Relaxed structures: Mg2Cu

A uniaxial stress strained Mg2Cu along [1-100]. Positive strain is tensile. The atoms and the rest of the lattice relaxed, so that the only stress is the imposed one.

Mg2Cu (P6222), relaxed in r2SCAN (VASP):
{"group": "P6_222", "cell": {"a": 5.22, "c": 13.484}, "sites": [["Cu", "3b", 0, 0, "1/6"], ["Cu", "3d", 0, 0.5, "1/6"], ["Mg", "6f", 0, 0.5, 0.5542], ["Mg", "6i", 0.1667, 0.3334, 0]]}

Mg2Cu (P6222), -2% uniaxial strain along [1-100], relaxed in r2SCAN (VASP):
{"group": "C222", "cell": {"a": 5.256, "b": 8.861, "c": 13.555}, "sites": [["Cu", "2a", 0, 0, 0], ["Cu", "2b", 0, 0.5, 0], ["Cu", "4i", 0, 0, 0.3335], ["Cu", "4k", 0.25, 0.25, 0.3332], ["Mg", "4h", 0, 0.1681, 0.5], ["Mg", "4j", 0, 0.5, 0.3884], ["Mg", "4k", 0.25, 0.25, 0.7217], ["Mg", "4k", 0.25, 0.25, 0.9453], ["Mg", "8l", 0.2496, 0.0817, 0.1666]]}

Mg2Cu (P6222), -2% uniaxial strain along [1-100], relaxed in PBEsol (VASP):
{"group": "C222", "cell": {"a": 5.253, "b": 8.857, "c": 13.537}, "sites": [["Cu", "2a", 0, 0, 0], ["Cu", "2b", 0, 0.5, 0], ["Cu", "4i", 0, 0, 0.3335], ["Cu", "4k", 0.25, 0.25, 0.3332], ["Mg", "4h", 0, 0.168, 0.5], ["Mg", "4j", 0, 0.5, 0.3882], ["Mg", "4k", 0.25, 0.25, 0.7215], ["Mg", "4k", 0.25, 0.25, 0.9455], ["Mg", "8l", 0.2494, 0.0816, 0.1666]]}

Mg2Cu (P6222), -1% uniaxial strain along [1-100], relaxed in r2SCAN (VASP):
{"group": "C222", "cell": {"a": 5.238, "b": 8.951, "c": 13.517}, "sites": [["Cu", "2a", 0, 0, 0], ["Cu", "2b", 0, 0.5, 0], ["Cu", "4i", 0, 0, 0.3334], ["Cu", "4k", 0.25, 0.25, 0.3333], ["Mg", "4h", 0, 0.1674, 0.5], ["Mg", "4j", 0, 0.5, 0.3879], ["Mg", "4k", 0.25, 0.25, 0.7213], ["Mg", "4k", 0.25, 0.25, 0.9456], ["Mg", "8l", 0.2499, 0.0825, 0.1667]]}

Mg2Cu (P6222), -1% uniaxial strain along [1-100], relaxed in PBEsol (VASP):
{"group": "C222", "cell": {"a": 5.235, "b": 8.947, "c": 13.499}, "sites": [["Cu", "2a", 0, 0, 0], ["Cu", "2b", 0, 0.5, 0], ["Cu", "4i", 0, 0, 0.3334], ["Cu", "4k", 0.25, 0.25, 0.3333], ["Mg", "4h", 0, 0.1673, 0.5], ["Mg", "4j", 0, 0.5, 0.3877], ["Mg", "4k", 0.25, 0.25, 0.7211], ["Mg", "4k", 0.25, 0.25, 0.9458], ["Mg", "8l", 0.2497, 0.0824, 0.1667]]}

Mg2Cu (P6222), +1% uniaxial strain along [1-100], relaxed in r2SCAN (VASP):
{"group": "C222", "cell": {"a": 5.204, "b": 9.132, "c": 13.453}, "sites": [["Cu", "2a", 0, 0, 0], ["Cu", "2b", 0, 0.5, 0], ["Cu", "4i", 0, 0, 0.3332], ["Cu", "4k", 0.25, 0.25, 0.3334], ["Mg", "4h", 0, 0.1659, 0.5], ["Mg", "4j", 0, 0.5, 0.3871], ["Mg", "4k", 0.25, 0.25, 0.7204], ["Mg", "4k", 0.25, 0.25, 0.9461], ["Mg", "8l", 0.2499, 0.4158, 0.1667]]}

Mg2Cu (P6222), +1% uniaxial strain along [1-100], relaxed in PBEsol (VASP):
{"group": "C222", "cell": {"a": 5.2, "b": 9.128, "c": 13.434}, "sites": [["Cu", "2a", 0, 0, 0], ["Cu", "2b", 0, 0.5, 0], ["Cu", "4i", 0, 0, 0.3333], ["Cu", "4k", 0.25, 0.25, 0.3334], ["Mg", "4h", 0, 0.1657, 0.5], ["Mg", "4j", 0, 0.5, 0.3869], ["Mg", "4k", 0.25, 0.25, 0.7201], ["Mg", "4k", 0.25, 0.25, 0.9463], ["Mg", "8l", 0.2499, 0.0841, 0.1667]]}

Mg2Cu (P6222), +2% uniaxial strain along [1-100], relaxed in r2SCAN (VASP):
{"group": "C222", "cell": {"a": 5.186, "b": 9.223, "c": 13.428}, "sites": [["Cu", "2a", 0, 0, 0], ["Cu", "2b", 0, 0.5, 0], ["Cu", "4i", 0, 0, 0.3332], ["Cu", "4k", 0.25, 0.25, 0.3334], ["Mg", "4h", 0, 0.1651, 0.5], ["Mg", "4j", 0, 0.5, 0.3867], ["Mg", "4k", 0.25, 0.25, 0.7199], ["Mg", "4k", 0.25, 0.25, 0.9463], ["Mg", "8l", 0.2498, 0.4149, 0.1667]]}

Mg2Cu (P6222), +2% uniaxial strain along [1-100], relaxed in PBEsol (VASP):
{"group": "C222", "cell": {"a": 5.181, "b": 9.218, "c": 13.411}, "sites": [["Cu", "2a", 0, 0, 0], ["Cu", "2b", 0, 0.5, 0], ["Cu", "4i", 0, 0, 0.3332], ["Cu", "4k", 0.25, 0.25, 0.3335], ["Mg", "4h", 0, 0.1648, 0.5], ["Mg", "4j", 0, 0.5, 0.3865], ["Mg", "4k", 0.25, 0.25, 0.7197], ["Mg", "4k", 0.25, 0.25, 0.9465], ["Mg", "8l", 0.2499, 0.085, 0.1667]]}

Mg2Cu (P6222), +2% uniaxial strain along [1-100], other dimensions held, relaxed in r2SCAN (VASP):
{"group": "C222", "cell": {"a": 5.22, "b": 9.223, "c": 13.484}, "sites": [["Cu", "2a", 0, 0, 0], ["Cu", "2b", 0, 0.5, 0], ["Cu", "4i", 0, 0, 0.3332], ["Cu", "4k", 0.25, 0.25, 0.3334], ["Mg", "4h", 0, 0.1654, 0.5], ["Mg", "4j", 0, 0.5, 0.3865], ["Mg", "4k", 0.25, 0.25, 0.7198], ["Mg", "4k", 0.25, 0.25, 0.9465], ["Mg", "8l", 0.25, 0.0846, 0.1666]]}

Mg2Cu (P6222), +2% uniaxial strain along [1-100], other dimensions held, relaxed in PBEsol (VASP):
{"group": "C222", "cell": {"a": 5.218, "b": 9.218, "c": 13.464}, "sites": [["Cu", "2a", 0, 0, 0], ["Cu", "2b", 0, 0.5, 0], ["Cu", "4i", 0, 0, 0.3333], ["Cu", "4k", 0.25, 0.25, 0.3334], ["Mg", "4h", 0, 0.1651, 0.5], ["Mg", "4j", 0, 0.5, 0.3863], ["Mg", "4k", 0.25, 0.25, 0.7196], ["Mg", "4k", 0.25, 0.25, 0.9467], ["Mg", "8l", 0.2497, 0.0845, 0.1667]]}
